In2B2N3As (Pmm2)

This crystal was derived from Al2B2N3P (Pmm2; itself made from BN by substitution) by replacing P by As, then replacing Al by In.

Method
The geometry is from rVV10 (our DFT code, 420 eV cutoff) under symmetry constraints.

Computing times, on virtual CPUs of a shared Intel Xeon (Granite Rapids) server
Method | k-points | One run
rVV10 (our DFT code) | 9×4×5 | 57 s on 1 CPU
One run is the wall time to compute the 8-atom cell from scratch, at fixed geometry with those k-points, plus any analysis of its bands, orbitals and charges, which differs between methods.

A machine-learned potential finds that this structure, once disturbed, distorts and gains at least 679 meV per atom. The geometry comes from the rVV10 functional, which tends to make lattice constants too large, by up to about 3%.

Structure
The crystal is orthorhombic (Pmm2). Its primitive cell in POSCAR format:
In2B2N3As
1.0
3.4535 0 0
0 6.9688 0
0 0 5.7626
B N In As
2 3 2 1
Direct
0 0.5 0.033
0.5 0.5 0.4342
0.5 0 0.1866
0 0 0.6857
0 0.5 0.2894
0 0 0.0268
0.5 0 0.5286
0.5 0.5 0.8158

In has 3 N at 1.95 to 1.97 Å.

Properties
Property | rVV10
Formation energy (eV/atom) | 0.712
Volume per atom (Å³) | 17.34
Highest TO phonon at Γ (cm⁻¹) | 933

It has no band gap in rVV10. rVV10 in the program VASP has no result, as it relaxes the crystal to another structure. r2SCAN+rVV10 in our DFT code has no result, as it relaxes the crystal to another structure.

Stability
At 0 K, rVV10 finds it unstable, with imaginary vibration at the zone centre (down to 539i cm⁻¹). In rVV10 it is unstable against its elements.